Relaxed structures: HfTaNbC3

Films of HfTaNbC3 with (110) faces were cut to different thicknesses. Each has the bulk's composition, and bare surfaces. The in-plane lattice was held at the bulk's, and all atoms relaxed.

HfTaNbC3 (I4mm), relaxed in r2SCAN+D3(BJ)-ATM:
{"group": "I4mm", "cell": {"a": 3.194, "c": 13.525}, "sites": [["C", "2a", 0, 0, 0.1652], ["C", "2a", 0, 0, 0.5025], ["C", "2a", 0, 0, 0.832], ["Hf", "2a", 0, 0, 0.3339], ["Nb", "2a", 0, 0, 0.0002], ["Ta", "2a", 0, 0, 0.6663]]}

The (110) surface of HfTaNbC3 (I4mm), 4.5 Å film, relaxed in r2SCAN:
12
Lattice="7.1428 -0.0031 0 -1.432 4.2934 0 0 0 15.2474" pbc="T T F"
Hf 2.139 0.713 6.508
C 4.304 1.435 6.494
C 1.445 2.867 6.466
C 5.677 4.279 6.478
Nb -0.706 2.15 6.619
Ta 3.558 3.572 6.629
Nb 0.01 0.003 8.628
Ta 4.274 1.425 8.618
Hf 1.423 2.86 8.74
C 2.161 0.721 8.782
C 6.393 2.132 8.769
C 3.588 3.582 8.753

The (110) surface of HfTaNbC3 (I4mm), 4.5 Å film, relaxed in PBEsol:
12
Lattice="7.098 -0.0026 0 -1.4227 4.2656 0 0 0 15.2474" pbc="T T F"
Hf 2.126 0.709 6.517
C 4.278 1.427 6.492
C 1.432 2.848 6.463
C 5.644 4.252 6.48
Nb -0.702 2.136 6.624
Ta 3.537 3.55 6.632
Nb 0.009 0.003 8.624
Ta 4.249 1.417 8.616
Hf 1.415 2.842 8.731
C 2.143 0.715 8.784
C 6.355 2.12 8.767
C 3.567 3.56 8.756

The (110) surface of HfTaNbC3 (I4mm), 6.7 Å film, relaxed in r2SCAN:
18
Lattice="7.1428 -0.0031 0 -1.432 4.2934 0 0 0 17.4947" pbc="T T F"
C 1.452 2.87 6.44
C 5.664 4.275 6.443
Hf 2.142 0.714 6.509
C 4.313 1.439 6.481
Nb 6.409 2.138 6.658
Ta 3.582 3.58 6.669
Nb 0.045 0.015 8.747
C 2.16 0.721 8.747
Ta 4.251 1.418 8.747
C 6.396 2.133 8.747
Hf 1.409 2.856 8.747
C 3.582 3.58 8.747
Nb 6.409 2.138 10.836
Ta 3.582 3.58 10.826
Hf 2.142 0.714 10.986
C 4.313 1.439 11.014
C 1.452 2.87 11.054
C 5.664 4.275 11.051

The (110) surface of HfTaNbC3 (I4mm), 6.7 Å film, relaxed in PBEsol:
18
Lattice="7.098 -0.0026 0 -1.4227 4.2656 0 0 0 17.4947" pbc="T T F"
Hf 2.128 0.71 6.525
C 4.286 1.429 6.486
C 1.437 2.849 6.45
C 5.634 4.249 6.459
Nb 6.371 2.125 6.668
Ta 3.559 3.557 6.675
Nb 0.04 0.013 8.747
C 2.143 0.715 8.747
Ta 4.227 1.41 8.747
C 6.358 2.12 8.747
Hf 1.403 2.838 8.747
C 3.562 3.558 8.747
Nb 6.371 2.125 10.827
Ta 3.559 3.557 10.819
Hf 2.128 0.71 10.969
C 4.286 1.429 11.008
C 1.437 2.849 11.045
C 5.634 4.249 11.036

The (110) surface of HfTaNbC3 (I4mm), 9.0 Å film, relaxed in r2SCAN:
24
Lattice="7.1428 -0.0031 0 -1.432 4.2934 0 0 0 19.7421" pbc="T T F"
C 1.453 2.87 6.434
Hf 2.147 0.716 6.494
C 4.315 1.439 6.492
C 5.666 4.275 6.468
Nb 6.399 2.134 6.643
Ta 3.585 3.581 6.657
C 2.162 0.721 8.683
C 6.396 2.133 8.692
C 3.58 3.58 8.703
Nb 0.029 0.01 8.815
Ta 4.265 1.422 8.813
Hf 1.41 2.856 8.763
Nb -0.687 2.156 10.927
Ta 3.549 3.569 10.929
Hf 2.126 0.709 10.979
C 4.296 1.433 11.039
C 1.446 2.868 11.059
C 5.68 4.28 11.05
Ta 4.301 1.434 13.085
Nb 5.683 4.281 13.099
Hf 1.431 2.863 13.248
C 2.169 0.724 13.308
C 6.382 2.129 13.274
C 3.599 3.586 13.25

The (110) surface of HfTaNbC3 (I4mm), 9.0 Å film, relaxed in PBEsol:
24
Lattice="7.098 -0.0026 0 -1.4227 4.2656 0 0 0 19.7421" pbc="T T F"
C 1.438 2.85 6.445
Hf 2.131 0.711 6.516
C 4.288 1.43 6.505
C 5.635 4.249 6.489
Nb 6.363 2.122 6.661
Ta 3.562 3.558 6.67
C 2.144 0.715 8.694
C 6.357 2.12 8.708
C 3.561 3.558 8.716
Nb 0.029 0.01 8.815
Ta 4.238 1.413 8.814
Hf 1.404 2.838 8.771
Nb -0.683 2.142 10.927
Ta 3.526 3.546 10.928
Hf 2.115 0.706 10.971
C 4.272 1.425 11.026
C 1.433 2.848 11.048
C 5.646 4.253 11.034
Ta 4.273 1.425 13.072
Nb 5.652 4.255 13.081
Hf 1.42 2.844 13.226
C 3.576 3.563 13.237
C 2.149 0.717 13.297
C 6.346 2.117 13.253

The (110) surface of HfTaNbC3 (I4mm), 9.0 Å film, relaxed in r2SCAN+D3(BJ)-ATM:
24
Lattice="7.1295 -0.003 0 -1.4292 4.2851 0 0 0 19.7421" pbc="T T F"
C 1.45 2.865 6.437
Hf 2.142 0.715 6.498
C 4.307 1.436 6.495
C 5.656 4.267 6.47
Nb 6.388 2.131 6.647
Ta 3.578 3.574 6.66
C 2.158 0.72 8.685
C 6.384 2.129 8.694
C 3.574 3.573 8.706
Nb 0.029 0.01 8.817
Ta 4.257 1.42 8.815
Hf 1.407 2.85 8.766
Nb -0.685 2.152 10.925
Ta 3.542 3.562 10.927
Hf 2.122 0.708 10.976
C 4.288 1.43 11.036
C 5.669 4.272 11.048
C 1.444 2.862 11.057
Ta 4.292 1.432 13.082
Nb 5.674 4.273 13.095
Hf 1.428 2.857 13.244
C 3.592 3.579 13.247
C 2.165 0.722 13.305
C 6.371 2.125 13.272
